Relaxed structures: SnZnS2

A uniaxial stress strained SnZnS2 along [0001]. Positive strain is tensile. Indices refer to the conventional cell of the ordered crystal (R-3m). The atoms and the rest of the lattice relaxed, so that the only stress is the imposed one.

SnZnS2 (R-3m), +1% uniaxial strain along [0001], relaxed in rev-vdW-DF2 (VASP):
{"group": "R-3m", "cell": {"a": 3.843, "c": 47.157}, "sites": [["S", "6c", 0, 0, 0.1326], ["S", "6c", 0, 0, 0.3014], ["Sn", "6c", 0, 0, 0.3953], ["Zn", "6c", 0, 0, 0.188]]}

SnZnS2 (R-3m), +2% uniaxial strain along [0001], relaxed in rev-vdW-DF2 (VASP):
{"group": "R-3m", "cell": {"a": 3.84, "c": 47.624}, "sites": [["S", "6c", 0, 0, 0.1986], ["S", "6c", 0, 0, 0.3671], ["Sn", "6c", 0, 0, 0.1048], ["Zn", "6c", 0, 0, 0.3122]]}

SnZnS2 (R-3m), +3% uniaxial strain along [0001], relaxed in rev-vdW-DF2 (VASP):
{"group": "R-3m", "cell": {"a": 3.837, "c": 48.091}, "sites": [["S", "6c", 0, 0, 0.1987], ["S", "6c", 0, 0, 0.3668], ["Sn", "6c", 0, 0, 0.105], ["Zn", "6c", 0, 0, 0.3124]]}

SnZnS2 (R-3m), +3% uniaxial strain along [0001], other dimensions held, relaxed in rev-vdW-DF2 (VASP):
{"group": "R-3m", "cell": {"a": 3.847, "c": 48.091}, "sites": [["S", "6c", 0, 0, 0.1988], ["S", "6c", 0, 0, 0.3667], ["Sn", "6c", 0, 0, 0.105], ["Zn", "6c", 0, 0, 0.3123]]}
